Computed properties of Cd2HgZnS4 (R3m)

This crystal was modelled from Cd2HgZnTe4 (R3m; itself made from CdTe by substitution) by replacing Te by S.

Method
We optimised the atoms and lattice with plane-wave r2SCAN in our DFT code, keeping the symmetry. We then ran the hybrid HSE06 (VASP) on the result.

Computing times, on virtual CPUs of a shared AMD EPYC server
Method | k-points | One run
r2SCAN (our DFT code) | 8×8×8 | 2.2 min on 1 CPU
r2SCANh (VASP) | 4×4×4 | not given
HSE06 (VASP) | 4×4×4 | not given
One run is the wall time to compute the 8-atom cell from scratch, at fixed geometry with those k-points, plus any analysis of its bands, orbitals and charges, which differs between methods. Semilocal runs correct the energies, forces and stresses of HSE06 (VASP) for a coarse k-mesh, and a single run's time leaves them out.

In a related crystal, the mean lattice thermal conductivity at 300 K still moved with a new fit of force constants to other supercells, with denser k-meshes, and a denser mesh of phonons. Spin-orbit coupling is left out of the properties listed below, though the crystal holds Hg. The formation energy's elemental references include the S8 molecule. For the thermal conductivity, force constants were fitted to randomly displaced supercells, with k-meshes of their own, for the phonons' Boltzmann equation with three-phonon, four-phonon and isotope scattering. The crystal is perfect, ordered and at its 0 K volume, and conduction and scattering by electrons are left out. With r2SCAN or PBEsol, half of about 90 measured crystals came within a fifth and nine in ten within a factor of 2, not counting the softest and most anharmonic, for which no value is given. Heat that tunnels between modes is added, by Wigner's formula. A random alloy can conduct several times less than an ordered one, and tens of times less if its masses differ widely. A learned potential lacks long-range dipole forces, and is typically 10 to 25% from DFT. The HSE06 k-mesh is coarse, which can put its gap about 0.05 eV off.

Structure
The crystal is trigonal (R3m). Its primitive cell in POSCAR format:
Cd2HgZnS4
1.0
2.0321 3.5197 0
-2.0321 3.5197 0
0 -2.3465 13.434
Zn Cd S Hg
1 2 4 1
Direct
0.9998 0.9998 0.9995
0.2525 0.2525 0.7576
0.4999 0.4999 0.4998
0.9421 0.9421 0.8264
0.1898 0.1898 0.5694
0.4373 0.4373 0.3118
0.6827 0.6827 0.048
0.7458 0.7458 0.2374

Properties
Property | Method and value
Band gap (eV) | r2SCAN gives 1.01, HSE06 gives 1.62
Formation energy (eV/atom) | r2SCAN gives −0.692
Volume per atom (Å³) | r2SCAN gives 24.02
Mean lattice thermal conductivity at 300 K (W/(m K)) | r2SCAN gives 2.05

In r2SCAN the gap is direct; the valence edge is mainly S p; the conduction edge is mainly Hg s, S s and Cd s. The machine-learned potential PET-MAD-S 1.6 disagrees on the mean lattice thermal conductivity at 300 K, giving 1.48 W/(m K). PBEsol in our DFT code disagrees on the band gap, giving 0.56 eV.

Stability
At 0 K, r2SCAN finds no imaginary vibration at the zone centre.